Computed properties of CaLaZn (I4mm)

The starting structure is a calculated one from the Alexandria database (agm003159125).

Method
r2SCAN: meta-GGA DFT (our DFT code), gave the structure
PBEsol: plane-wave DFT (our DFT code), relaxed for itself
SevenNet-l3i5: machine-learned potential, relaxed for itself
BEEF-vdW: plane-wave DFT (VASP), at the r2SCAN geometry

Computing times, on virtual CPUs of a shared Intel Xeon server
Method | k-points | One run
r2SCAN (our DFT code) | 11×11×11 | 94 s on 2 CPUs
r2SCAN (VASP) | 11×11×11 | not given
PBEsol (our DFT code) | 11×11×11 | 1.8 min on 1 CPU
BEEF-vdW (VASP) | 11×11×11 | not given
r2SCAN+SOC (our DFT code) | 11×11×11 | 6.1 min on 1 CPU
HSE06 (our DFT code) | 10×10×10 | 1.9 min on 8 CPUs
SevenNet-l3i5 | n/a | under 1 s on 1 CPU
One run is the wall time to compute the 3-atom cell from scratch, at fixed geometry with those k-points, plus any analysis of its bands, orbitals and charges, which differs between methods.

The Fermi velocity is from interpolated bands, which at times puts it 10 to 20% too low. BEEF-vdW is a GGA with nonlocal correlation for dispersion forces, fitted with surface chemistry in mind. The density of states is a broadened average over interpolated bands, and can be 20% or more from the value at the Fermi level itself.

Structure
The crystal is tetragonal, I4mm (No. 107), with a = 3.663 Å, c = 13.703 Å. Its sites are Ca 2a (0, 0, 0.9974); Zn 2a (0, 0, 0.3649); La 2a (0, 0, 0.7303).

Stability
At 0 K, PBEsol finds no imaginary vibration at the zone centre.

Properties
Property | r2SCAN | PBEsol | SevenNet-l3i5 | BEEF-vdW
Formation energy (eV/atom) | −0.188 | −0.150 | −0.200 | n/a
Volume per atom (Å³) | 30.63 | 28.98 | 30.89 | n/a
Bulk modulus (GPa) | n/a | 32 | 22 | n/a
Density of states at E_F (states/eV per atom) | 0.84 | 0.82 | n/a | 0.93
Shear modulus (GPa) | n/a | 21 | 10 | n/a
Debye temperature from elasticity (K) | n/a | 230 | 161 | n/a
Highest phonon at Γ (cm⁻¹) | n/a | 151 | 120 | n/a
Mean Fermi velocity (10⁵ m/s) | 2.9 | 2.9 | n/a | 2.6

It has no band gap in r2SCAN. It has none in HSE06 either.